Computed properties of InGa4P2As3 (I-4m2)

The starting structure is that of GaAs (F-43m), with 1/5 of the Ga replaced by In and 2/5 of the As replaced by P in one ordered arrangement.

Method
The geometry is from r2SCAN (VASP, 450 eV cutoff) under symmetry constraints. Single-point runs followed with the hybrid HSE06 (VASP). Values from PBEsol (VASP) follow a separate relaxation.

Computing times, on virtual CPUs of a shared Intel Xeon server
Method | k-points | One run
r2SCAN (VASP) | 8×8×8 | 3.4 min on 4 CPUs
PBEsol (VASP) | 8×8×8 | 3 min on 2 CPUs
HSE06 (VASP) | 4×4×4 | 23 min on 16 CPUs
One run is the wall time to compute the 10-atom cell from scratch, at fixed geometry with those k-points, plus any analysis of its bands, orbitals and charges, which differs between methods.

The formation energy's elemental references include orthorhombic P. The thermal expansion is from quasi-harmonic theory to first order, for the perfect crystal. Against 74 measured crystals, r2SCAN's mean coefficient was typically 10% off, and one time in ten 30% or more. PBEsol's was no worse, at 9% and 21%. The phonons were computed in supercells, with k-meshes of their own.

Structure
The crystal is tetragonal (I-4m2). Its primitive cell in fractional coordinates:
a, b, c = 4.005, 4.005, 14.494 Å; α, β, γ = 97.94°, 82.06°, 90°
P 0.5545 0.9455 0.8909
P 0.9455 0.5545 0.1091
Ga 0.3996 0.6004 0.2009
Ga 0.7999 0.2001 0.4002
Ga 0.2001 0.7999 0.5998
Ga 0.6004 0.3996 0.7991
As 0.3497 0.1503 0.3007
As 0.75 0.75 0.5
As 0.1503 0.3497 0.6993
In 0 0 0

Properties
Property | r2SCAN | HSE06 | PBEsol
Band gap (eV) | 1.07 | 1.51 | 0.59
Formation energy (eV/atom) | −0.442 | n/a | −0.301
Volume per atom (Å³) | 22.80 | n/a | 22.65
Mean linear thermal expansion coefficient at 300 K (10⁻⁶/K) | 5.30 | n/a | n/a

In r2SCAN the gap is direct; the valence edge is mainly As p and P p; the conduction edge is mainly Ga s, As s and P s.

Stability
At 0 K, r2SCAN finds no imaginary vibration at the zone centre.